Relaxed structures: SrCaTi2O6

In SrCaTi2O6, every Ti atom was replaced by Zr, Nb, Sn or Hf. Each began in the structure of SrCaTi2O6, and the atoms and the lattice relaxed within its symmetry.

SrCaTi2O6 (P4/mmm), unstable to distortion according to a learned potential, relaxed in PBE (VASP):
{"group": "P4/mmm", "cell": {"a": 5.536, "c": 3.912}, "sites": [["Ca", "1a", 0, 0, 0], ["O", "2f", 0, 0.5, 0], ["O", "4k", 0.2478, 0.2478, 0.5], ["Sr", "1c", 0.5, 0.5, 0], ["Ti", "2e", 0, 0.5, 0.5]]}

SrCaSn2O6 (P4/mmm), held on the lattice of SrCaTi2O6, relaxed in PBE (VASP):
{"group": "P4/mmm", "cell": {"a": 5.536, "c": 3.912}, "sites": [["Ca", "1a", 0, 0, 0], ["O", "2f", 0, 0.5, 0], ["O", "4k", 0.2465, 0.2465, 0.5], ["Sn", "2e", 0, 0.5, 0.5], ["Sr", "1c", 0.5, 0.5, 0]]}
